Relaxed structures: PdNi2B

In PdNi2B, one B atom in 6 was replaced by C, Cl or Ga. All runs used one cell of 24 atoms, in which the atoms and the lattice relaxed.

PdNi2B (Cmcm), relaxed in BEEF-vdW (VASP):
{"group": "Cmcm", "cell": {"a": 2.973, "b": 8.471, "c": 6.804}, "sites": [["B", "4c", 0, 0.274, 0.75], ["Ni", "8f", 0, 0.1465, 0.0665], ["Pd", "4c", 0, 0.4295, 0.25]]}

PdNi2B (Cmcm), relaxed in HSE12s (our DFT code) (doubtful: it relaxed to a cell whose proportions differ from the given one's by over 8%):
{"group": "Cmcm", "cell": {"a": 2.775, "b": 8.462, "c": 6.972}, "sites": [["B", "4c", 0, 0.2848, 0.75], ["Ni", "8f", 0, 0.1431, 0.0699], ["Pd", "4c", 0, 0.4203, 0.25]]}

C substituting for B in PdNi2B (Cmcm), 1 in 6, relaxed in r2SCAN (our DFT code):
{"group": "Amm2", "cell": {"a": 6.758, "b": 8.718, "c": 8.424}, "sites": [["B", "2b", 0.5, 0, 0.6119], ["B", "4d", 0, 0.1684, 0.5568], ["B", "4e", 0.5, 0.1654, 0.111], ["C", "2a", 0, 0, 0.003], ["Ni", "4c", 0.1845, 0, 0.4798], ["Ni", "4c", 0.3203, 0, 0.1953], ["Ni", "8f", 0.1814, 0.1598, 0.9841], ["Ni", "8f", 0.3171, 0.1685, 0.6879], ["Pd", "2a", 0, 0, 0.7526], ["Pd", "2b", 0.5, 0, 0.9056], ["Pd", "4d", 0, 0.1673, 0.2676], ["Pd", "4e", 0.5, 0.1689, 0.4088]]}

C substituting for B in PdNi2B (Cmcm), 1 in 6, relaxed in PBEsol (our DFT code):
{"group": "Amm2", "cell": {"a": 6.756, "b": 8.699, "c": 8.306}, "sites": [["B", "2b", 0.5, 0, 0.6109], ["B", "4d", 0, 0.1674, 0.5578], ["B", "4e", 0.5, 0.1658, 0.1097], ["C", "2a", 0, 0, 0.0224], ["Ni", "4c", 0.1848, 0, 0.4791], ["Ni", "4c", 0.3195, 0, 0.1939], ["Ni", "8f", 0.1812, 0.1604, 0.9815], ["Ni", "8f", 0.316, 0.1683, 0.6885], ["Pd", "2a", 0, 0, 0.7558], ["Pd", "2b", 0.5, 0, 0.9051], ["Pd", "4d", 0, 0.1653, 0.2642], ["Pd", "4e", 0.5, 0.1686, 0.4081]]}

C substituting for B in PdNi2B (Cmcm), 1 in 6, relaxed in BEEF-vdW (VASP):
{"group": "Amm2", "cell": {"a": 6.901, "b": 8.76, "c": 8.568}, "sites": [["B", "2b", 0.5, 0, 0.611], ["B", "4d", 0, 0.1679, 0.5586], ["B", "4e", 0.5, 0.1656, 0.1096], ["C", "2a", 0, 0, 0.003], ["Ni", "4c", 0.1836, 0, 0.4799], ["Ni", "4c", 0.3208, 0, 0.1948], ["Ni", "8f", 0.181, 0.1611, 0.9835], ["Ni", "8f", 0.3177, 0.1683, 0.6886], ["Pd", "2a", 0, 0, 0.7533], ["Pd", "2b", 0.5, 0, 0.9072], ["Pd", "4d", 0, 0.167, 0.2655], ["Pd", "4e", 0.5, 0.1683, 0.41]]}

C substituting for B in PdNi2B (Cmcm), 1 in 6, relaxed in HSE06 (our DFT code):
{"group": "Amm2", "cell": {"a": 6.966, "b": 8.412, "c": 8.49}, "sites": [["B", "2b", 0.5, 0, 0.618], ["B", "4d", 0, 0.1679, 0.5512], ["B", "4e", 0.5, 0.1655, 0.1174], ["C", "2a", 0, 0, 0.9917], ["Ni", "4c", 0.1816, 0, 0.478], ["Ni", "4c", 0.3224, 0, 0.1972], ["Ni", "8f", 0.1789, 0.1602, 0.9813], ["Ni", "8f", 0.3199, 0.1681, 0.6913], ["Pd", "2a", 0, 0, 0.7473], ["Pd", "2b", 0.5, 0, 0.914], ["Pd", "4d", 0, 0.1669, 0.2595], ["Pd", "4e", 0.5, 0.1679, 0.4162]]}

C substituting for B in PdNi2B (Cmcm), 1 in 6, relaxed in HSE12s (our DFT code) (doubtful: it relaxed to a cell whose proportions differ from the given one's by over 8%):
{"group": "Amm2", "cell": {"a": 7.023, "b": 8.287, "c": 8.506}, "sites": [["B", "2b", 0.5, 0, 0.6219], ["B", "4d", 0, 0.1675, 0.548], ["B", "4e", 0.5, 0.1655, 0.1219], ["C", "2a", 0, 0, 0.9882], ["Ni", "4c", 0.1809, 0, 0.4771], ["Ni", "4c", 0.3227, 0, 0.1976], ["Ni", "8f", 0.1785, 0.1601, 0.9802], ["Ni", "8f", 0.3204, 0.168, 0.692], ["Pd", "2a", 0, 0, 0.7449], ["Pd", "2b", 0.5, 0, 0.9166], ["Pd", "4d", 0, 0.1671, 0.2568], ["Pd", "4e", 0.5, 0.1678, 0.4184]]}

Cl substituting for B in PdNi2B (Cmcm), 1 in 6, relaxed in r2SCAN (our DFT code):
{"group": "Amm2", "cell": {"a": 6.631, "b": 9.235, "c": 8.398}, "sites": [["B", "2b", 0.5, 0, 0.6005], ["B", "4d", 0, 0.1621, 0.5577], ["B", "4e", 0.5, 0.1712, 0.1115], ["Cl", "2a", 0, 0, 0.0464], ["Ni", "4c", 0.1854, 0, 0.4748], ["Ni", "4c", 0.3197, 0, 0.1866], ["Ni", "8f", 0.2025, 0.182, 0.9861], ["Ni", "8f", 0.32, 0.1588, 0.6873], ["Pd", "2a", 0, 0, 0.7502], ["Pd", "2b", 0.5, 0, 0.9057], ["Pd", "4d", 0, 0.1852, 0.2765], ["Pd", "4e", 0.5, 0.1636, 0.3946]]}

Cl substituting for B in PdNi2B (Cmcm), 1 in 6, relaxed in PBEsol (our DFT code):
{"group": "Amm2", "cell": {"a": 6.578, "b": 9.255, "c": 8.301}, "sites": [["B", "2b", 0.5, 0, 0.5998], ["B", "4d", 0, 0.1624, 0.56], ["B", "4e", 0.5, 0.1709, 0.1089], ["Cl", "2a", 0, 0, 0.0512], ["Ni", "4c", 0.1859, 0, 0.4748], ["Ni", "4c", 0.3179, 0, 0.1866], ["Ni", "8f", 0.2013, 0.1801, 0.9848], ["Ni", "8f", 0.3184, 0.1596, 0.6875], ["Pd", "2a", 0, 0, 0.7537], ["Pd", "2b", 0.5, 0, 0.9044], ["Pd", "4d", 0, 0.1836, 0.2762], ["Pd", "4e", 0.5, 0.1637, 0.3943]]}

Cl substituting for B in PdNi2B (Cmcm), 1 in 6, relaxed in BEEF-vdW (VASP):
{"group": "Amm2", "cell": {"a": 6.817, "b": 9.241, "c": 8.561}, "sites": [["B", "2b", 0.5, 0, 0.5983], ["B", "4d", 0, 0.1617, 0.5578], ["B", "4e", 0.5, 0.1716, 0.1114], ["Cl", "2a", 0, 0, 0.0414], ["Ni", "4c", 0.1842, 0, 0.4739], ["Ni", "4c", 0.3212, 0, 0.1872], ["Ni", "8f", 0.2029, 0.1858, 0.986], ["Ni", "8f", 0.3219, 0.1577, 0.6892], ["Pd", "2a", 0, 0, 0.7474], ["Pd", "2b", 0.5, 0, 0.9101], ["Pd", "4d", 0, 0.1862, 0.2736], ["Pd", "4e", 0.5, 0.1627, 0.397]]}

Cl substituting for B in PdNi2B (Cmcm), 1 in 6, relaxed in HSE06 (our DFT code) (doubtful: it relaxed to a cell whose proportions differ from the given one's by over 8%):
{"group": "Amm2", "cell": {"a": 6.934, "b": 8.767, "c": 8.479}, "sites": [["B", "2b", 0.5, 0, 0.606], ["B", "4d", 0, 0.1607, 0.5494], ["B", "4e", 0.5, 0.1703, 0.1181], ["Cl", "2a", 0, 0, 0.0329], ["Ni", "4c", 0.1833, 0, 0.4737], ["Ni", "4c", 0.3241, 0, 0.1915], ["Ni", "8f", 0.1958, 0.1838, 0.9819], ["Ni", "8f", 0.3248, 0.1606, 0.691], ["Pd", "2a", 0, 0, 0.7431], ["Pd", "2b", 0.5, 0, 0.9169], ["Pd", "4d", 0, 0.1808, 0.2651], ["Pd", "4e", 0.5, 0.1648, 0.4071]]}

Cl substituting for B in PdNi2B (Cmcm), 1 in 6, relaxed in HSE12s (our DFT code) (doubtful: it relaxed to a cell whose proportions differ from the given one's by over 8%):
{"group": "Amm2", "cell": {"a": 7.003, "b": 8.635, "c": 8.492}, "sites": [["B", "2b", 0.5, 0, 0.6102], ["B", "4d", 0, 0.1596, 0.5434], ["B", "4e", 0.5, 0.1697, 0.1233], ["Cl", "2a", 0, 0, 0.0259], ["Ni", "4c", 0.1839, 0, 0.4731], ["Ni", "4c", 0.3252, 0, 0.194], ["Ni", "8f", 0.1952, 0.1826, 0.9805], ["Ni", "8f", 0.3257, 0.1612, 0.6919], ["Pd", "2a", 0, 0, 0.7383], ["Pd", "2b", 0.5, 0, 0.9208], ["Pd", "4d", 0, 0.1794, 0.2626], ["Pd", "4e", 0.5, 0.1655, 0.4113]]}

Ga substituting for B in PdNi2B (Cmcm), 1 in 6, relaxed in r2SCAN (our DFT code):
{"group": "Amm2", "cell": {"a": 6.689, "b": 9.221, "c": 8.325}, "sites": [["B", "2b", 0.5, 0, 0.6047], ["B", "4d", 0, 0.1633, 0.5564], ["B", "4e", 0.5, 0.1703, 0.1118], ["Ga", "2a", 0, 0, 0.0577], ["Ni", "4c", 0.183, 0, 0.4752], ["Ni", "4c", 0.32, 0, 0.1854], ["Ni", "8f", 0.2033, 0.1872, 0.9819], ["Ni", "8f", 0.3201, 0.1592, 0.6892], ["Pd", "2a", 0, 0, 0.7593], ["Pd", "2b", 0.5, 0, 0.9068], ["Pd", "4d", 0, 0.1838, 0.2683], ["Pd", "4e", 0.5, 0.161, 0.3964]]}

Ga substituting for B in PdNi2B (Cmcm), 1 in 6, relaxed in PBEsol (our DFT code):
{"group": "Amm2", "cell": {"a": 6.681, "b": 9.194, "c": 8.259}, "sites": [["B", "2b", 0.5, 0, 0.6026], ["B", "4d", 0, 0.1634, 0.5574], ["B", "4e", 0.5, 0.1704, 0.1102], ["Ga", "2a", 0, 0, 0.0585], ["Ni", "4c", 0.1832, 0, 0.4741], ["Ni", "4c", 0.3196, 0, 0.1865], ["Ni", "8f", 0.2038, 0.1866, 0.9814], ["Ni", "8f", 0.3197, 0.159, 0.69], ["Pd", "2a", 0, 0, 0.7588], ["Pd", "2b", 0.5, 0, 0.9075], ["Pd", "4d", 0, 0.1843, 0.2686], ["Pd", "4e", 0.5, 0.1613, 0.3969]]}

Ga substituting for B in PdNi2B (Cmcm), 1 in 6, relaxed in BEEF-vdW (VASP):
{"group": "Amm2", "cell": {"a": 6.824, "b": 9.266, "c": 8.487}, "sites": [["B", "2b", 0.5, 0, 0.6026], ["B", "4d", 0, 0.1634, 0.5581], ["B", "4e", 0.5, 0.1706, 0.1106], ["Ga", "2a", 0, 0, 0.0559], ["Ni", "4c", 0.1825, 0, 0.4757], ["Ni", "4c", 0.3202, 0, 0.1851], ["Ni", "8f", 0.2033, 0.1887, 0.9816], ["Ni", "8f", 0.321, 0.159, 0.6898], ["Pd", "2a", 0, 0, 0.7582], ["Pd", "2b", 0.5, 0, 0.9087], ["Pd", "4d", 0, 0.1831, 0.2678], ["Pd", "4e", 0.5, 0.1605, 0.3973]]}

Ga substituting for B in PdNi2B (Cmcm), 1 in 6, relaxed in HSE06 (our DFT code):
{"group": "Amm2", "cell": {"a": 6.864, "b": 8.853, "c": 8.469}, "sites": [["B", "2b", 0.5, 0, 0.6083], ["B", "4d", 0, 0.1638, 0.554], ["B", "4e", 0.5, 0.17, 0.1143], ["Ga", "2a", 0, 0, 0.0497], ["Ni", "4c", 0.1803, 0, 0.4757], ["Ni", "4c", 0.3204, 0, 0.1849], ["Ni", "8f", 0.2009, 0.1922, 0.9793], ["Ni", "8f", 0.3238, 0.16, 0.6918], ["Pd", "2a", 0, 0, 0.7547], ["Pd", "2b", 0.5, 0, 0.9136], ["Pd", "4d", 0, 0.1813, 0.2632], ["Pd", "4e", 0.5, 0.1597, 0.4026]]}

Ga substituting for B in PdNi2B (Cmcm), 1 in 6, relaxed in HSE12s (our DFT code) (doubtful: it relaxed to a cell whose proportions differ from the given one's by over 8%):
{"group": "Amm2", "cell": {"a": 6.885, "b": 8.75, "c": 8.49}, "sites": [["B", "2b", 0.5, 0, 0.6104], ["B", "4d", 0, 0.1639, 0.5517], ["B", "4e", 0.5, 0.1698, 0.1165], ["Ga", "2a", 0, 0, 0.0473], ["Ni", "4c", 0.1796, 0, 0.4758], ["Ni", "4c", 0.3206, 0, 0.1852], ["Ni", "8f", 0.1999, 0.1933, 0.9785], ["Ni", "8f", 0.3247, 0.1604, 0.6922], ["Pd", "2a", 0, 0, 0.7532], ["Pd", "2b", 0.5, 0, 0.9156], ["Pd", "4d", 0, 0.1804, 0.2615], ["Pd", "4e", 0.5, 0.1597, 0.4048]]}
